Relaxed structures: LaAl3

The outermost plane of Al on both faces of a (0001) film of LaAl3 was replaced by In or Au. The film has 16 atoms in its cell. They relaxed, at the in-plane lattice that an earlier step gave it.

A (0001) film of LaAl3, about 9 Å thick, relaxed in PBEsol (Quantum ESPRESSO):
16
Lattice="6.6034 0 0 -3.3017 5.7187 0 0 0 19.8991" pbc="T T F"
Al 1.382 0.798 6.585
Al 5.221 0.798 6.585
La 0 3.812 6.557
Al 3.302 4.123 6.585
Al 0 1.62 8.818
La 3.302 1.906 8.808
Al -1.899 4.909 8.818
Al 1.899 4.909 8.818
Al 1.403 0.81 11.081
Al 5.201 0.81 11.081
La 0 3.812 11.091
Al 3.302 4.099 11.081
Al 0 1.596 13.314
La 3.302 1.906 13.343
Al -1.919 4.921 13.314
Al 1.919 4.921 13.314

A (0001) film of LaAl3, about 9 Å thick, relaxed in PBE+D3(BJ) (CP2K):
16
Lattice="6.6034 0 0 -3.3017 5.7187 0 0 0 19.8991" pbc="T T F"
La 0 3.812 6.546
Al 1.38 0.797 6.57
Al 5.223 0.797 6.57
Al 3.302 4.125 6.57
Al 0 1.607 8.816
La 3.302 1.906 8.816
Al -1.91 4.915 8.816
Al 1.91 4.915 8.816
Al 1.391 0.803 11.083
Al 5.212 0.803 11.083
La 0 3.812 11.083
Al 3.302 4.112 11.083
Al 0 1.593 13.329
Al -1.922 4.922 13.329
Al 1.922 4.922 13.329
La 3.302 1.906 13.353

A (0001) film of LaAl3, about 9 Å thick, with In for the outermost Al, relaxed in PBEsol (Quantum ESPRESSO):
16
Lattice="6.6034 0 0 -3.3017 5.7187 0 0 0 19.811" pbc="T T F"
In 1.568 0.905 6.268
In 5.036 0.905 6.268
In 3.302 3.908 6.268
La 0 3.812 6.493
Al 0 1.586 8.751
Al -1.929 4.926 8.751
Al 1.929 4.926 8.751
La 3.302 1.906 8.873
La 0 3.812 10.938
Al 1.373 0.793 11.06
Al 5.23 0.793 11.06
Al 3.302 4.133 11.06
La 3.302 1.906 13.318
In 0 1.81 13.543
In -1.734 4.814 13.543
In 1.734 4.814 13.543

A (0001) film of LaAl3, about 9 Å thick, with In for the outermost Al, relaxed in PBE+D3(BJ) (CP2K):
16
Lattice="6.6034 0 0 -3.3017 5.7187 0 0 0 19.811" pbc="T T F"
In 1.588 0.917 6.19
In 5.016 0.917 6.19
In 3.302 3.885 6.19
La 0 3.812 6.478
Al 0 1.571 8.746
Al -1.941 4.933 8.746
Al 1.941 4.933 8.746
La 3.302 1.906 8.889
La 0 3.812 10.922
Al 1.36 0.785 11.065
Al 5.243 0.785 11.065
Al 3.302 4.148 11.065
La 3.302 1.906 13.333
In 0 1.833 13.621
In -1.714 4.802 13.621
In 1.714 4.802 13.621

A (0001) film of LaAl3, about 9 Å thick, with Au for the outermost Al, relaxed in PBEsol (Quantum ESPRESSO):
16
Lattice="6.6034 0 0 -3.3017 5.7187 0 0 0 19.811" pbc="T T F"
La 0 3.812 6.354
Au 1.422 0.821 6.647
Au 5.182 0.821 6.647
Au 3.302 4.077 6.647
La 3.302 1.906 8.697
Al 0 1.675 8.781
Al -1.851 4.881 8.781
Al 1.851 4.881 8.781
Al 1.45 0.837 11.03
Al 5.153 0.837 11.03
Al 3.302 4.044 11.03
La 0 3.812 11.114
Au 0 1.642 13.164
Au -1.88 4.898 13.164
Au 1.88 4.898 13.164
La 3.302 1.906 13.457
